Relaxed structures: WSnO4

Biaxial strain was applied to WSnO4 in the (001) plane. Positive strain is tensile. The atoms and the rest of the lattice relaxed, so that the only stress is the imposed one.

WSnO4 (Pnna), +0.5% biaxial strain in the (001) plane, relaxed in HSE06:
{"group": "Pnna", "cell": {"a": 5.678, "b": 11.765, "c": 5.013}, "sites": [["O", "8e", 0.096, 0.106, 0.896], ["O", "8e", 0.1331, 0.7049, 0.998], ["Sn", "4c", 0.25, 0, 0.2088], ["W", "4d", 0.1633, 0.25, 0.75]]}

WSnO4 (Pnna), +0.5% biaxial strain in the (001) plane, relaxed in PBEsol:
{"group": "Pnna", "cell": {"a": 5.623, "b": 11.761, "c": 4.966}, "sites": [["O", "8e", 0.0921, 0.1049, 0.9003], ["O", "8e", 0.1376, 0.7031, 0.0015], ["Sn", "4c", 0.25, 0, 0.2182], ["W", "4d", 0.1514, 0.25, 0.75]]}

WSnO4 (Pnna), +0.5% biaxial strain in the (001) plane, relaxed in r2SCAN:
{"group": "Pnna", "cell": {"a": 5.656, "b": 11.773, "c": 4.997}, "sites": [["O", "8e", 0.095, 0.1053, 0.8992], ["O", "8e", 0.1341, 0.7039, 0.9995], ["Sn", "4c", 0.25, 0, 0.2122], ["W", "4d", 0.1593, 0.25, 0.75]]}

WSnO4 (Pnna), +1% biaxial strain in the (001) plane, relaxed in HSE06:
{"group": "Pnna", "cell": {"a": 5.706, "b": 11.824, "c": 4.996}, "sites": [["O", "8e", 0.0947, 0.1064, 0.8962], ["O", "8e", 0.1359, 0.7053, 0.9985], ["Sn", "4c", 0.25, 0, 0.2074], ["W", "4d", 0.1614, 0.25, 0.75]]}

WSnO4 (Pnna), +1% biaxial strain in the (001) plane, relaxed in PBEsol:
{"group": "Pnna", "cell": {"a": 5.65, "b": 11.82, "c": 4.946}, "sites": [["O", "8e", 0.0903, 0.1054, 0.9008], ["O", "8e", 0.1409, 0.7035, 0.002], ["Sn", "4c", 0.25, 0, 0.217], ["W", "4d", 0.1489, 0.25, 0.75]]}

WSnO4 (Pnna), +1% biaxial strain in the (001) plane, relaxed in r2SCAN:
{"group": "Pnna", "cell": {"a": 5.685, "b": 11.831, "c": 4.977}, "sites": [["O", "8e", 0.0934, 0.1058, 0.8996], ["O", "8e", 0.1371, 0.7043, 0], ["Sn", "4c", 0.25, 0, 0.211], ["W", "4d", 0.1571, 0.25, 0.75]]}

WSnO4 (Pnna), +1.5% biaxial strain in the (001) plane, relaxed in HSE06:
{"group": "Pnna", "cell": {"a": 5.734, "b": 11.882, "c": 4.979}, "sites": [["O", "8e", 0.0933, 0.1069, 0.8963], ["O", "8e", 0.1386, 0.7056, 0.999], ["Sn", "4c", 0.25, 0, 0.206], ["W", "4d", 0.1595, 0.25, 0.75]]}

WSnO4 (Pnna), +1.5% biaxial strain in the (001) plane, relaxed in PBEsol:
{"group": "Pnna", "cell": {"a": 5.678, "b": 11.878, "c": 4.926}, "sites": [["O", "8e", 0.0885, 0.1058, 0.9013], ["O", "8e", 0.144, 0.7038, 0.0024], ["Sn", "4c", 0.25, 0, 0.2158], ["W", "4d", 0.1466, 0.25, 0.75]]}

WSnO4 (Pnna), +1.5% biaxial strain in the (001) plane, relaxed in r2SCAN:
{"group": "Pnna", "cell": {"a": 5.713, "b": 11.89, "c": 4.958}, "sites": [["O", "8e", 0.0919, 0.1062, 0.9001], ["O", "8e", 0.1399, 0.7046, 0.0005], ["Sn", "4c", 0.25, 0, 0.2099], ["W", "4d", 0.155, 0.25, 0.75]]}

WSnO4 (Pnna), +1.5% biaxial strain in the (001) plane, other dimensions held, relaxed in HSE06:
{"group": "Pnna", "cell": {"a": 5.734, "b": 11.882, "c": 5.026}, "sites": [["O", "8e", 0.0947, 0.1068, 0.8943], ["O", "8e", 0.1369, 0.7062, 0.9977], ["Sn", "4c", 0.25, 0, 0.2029], ["W", "4d", 0.1621, 0.25, 0.75]]}

WSnO4 (Pnna), +1.5% biaxial strain in the (001) plane, other dimensions held, relaxed in PBEsol:
{"group": "Pnna", "cell": {"a": 5.678, "b": 11.878, "c": 4.988}, "sites": [["O", "8e", 0.0909, 0.1056, 0.8978], ["O", "8e", 0.1411, 0.7049, 0.0012], ["Sn", "4c", 0.25, 0, 0.2114], ["W", "4d", 0.1508, 0.25, 0.75]]}

WSnO4 (Pnna), +1.5% biaxial strain in the (001) plane, other dimensions held, relaxed in r2SCAN:
{"group": "Pnna", "cell": {"a": 5.713, "b": 11.89, "c": 5.018}, "sites": [["O", "8e", 0.094, 0.1061, 0.8971], ["O", "8e", 0.1374, 0.7054, 0.9991], ["Sn", "4c", 0.25, 0, 0.206], ["W", "4d", 0.1586, 0.25, 0.75]]}
